Cubic TiAgCu2 from first principles

This crystal was derived from TiAgAl2 (I4/mmm; itself made from TiAl3 by substitution) by replacing Al by Cu.

Structure relaxed by PBE in the program VASP. Relaxed separately: the machine-learned potential PET-OMat-S.

Computing times, on virtual CPUs of a shared server
Method | k-points | One run
PBE (VASP) | 12×12×12 | not given
SCAN (GPAW) | 12×12×12 | 5.5 min on 2 CPUs
PET-OMat-S | n/a | under 1 s on 1 CPU
One run is the wall time to compute the 4-atom cell from scratch, at fixed geometry with those k-points, plus any analysis of its bands, orbitals and charges, which differs between methods.

The plasma energy is the unscreened one, from the bands' slopes on the Fermi surface, which was sampled on a fine grid of its own, and not on the k-mesh. It is not the plasmon's energy, which is shifted by transitions between bands. Among metals that have been measured, Drude fits to optical data mostly come within 10% of such values for simple and noble metals. They are up to about 40% lower for transition metals and their compounds, and lower still for strongly correlated ones. The product ρλ of resistivity and mean free path follows from the Fermi surface alone, which was sampled on a fine grid of its own, and not on the k-mesh. It assumes one mean free path λ for all electrons, and gives neither ρ nor λ by itself. The smaller it is, the less resistivity a thin film's or wire's surfaces add. As a guide to real films it is rough: among metals that have been measured, fits to resistivity against thickness match it for some, and are larger for most, at times tenfold.

data_TiAgCu2
_symmetry_space_group_name_H-M 'Fm-3m'
_symmetry_Int_Tables_number 225
_cell_length_a 6.139
_cell_length_b 6.139
_cell_length_c 6.139
_cell_angle_alpha 90
_cell_angle_beta 90
_cell_angle_gamma 90
loop_
_atom_site_label
_atom_site_fract_x
_atom_site_fract_y
_atom_site_fract_z
Cu1 0.25 0.25 0.25
Ti1 0 0 0
Ag1 0 0 0.5

Property | Method and value
Formation energy (eV/atom) | PBE gives 0.010, PET-OMat-S gives 0.000
Volume per atom (Å³) | PBE gives 14.46, PET-OMat-S gives 14.34
Drude plasma energy (mean over directions), in eV | PBE gives 4.09
Resistivity times mean free path, ρλ (mean over directions), in 10⁻¹⁶ Ω m² | PBE gives 10.8

It has no band gap in PBE.

At 0 K, PBE finds no imaginary vibration at the zone centre, though PET-OMat-S finds it unstable, with imaginary vibration in a supercell of 32 atoms (down to 33i cm⁻¹).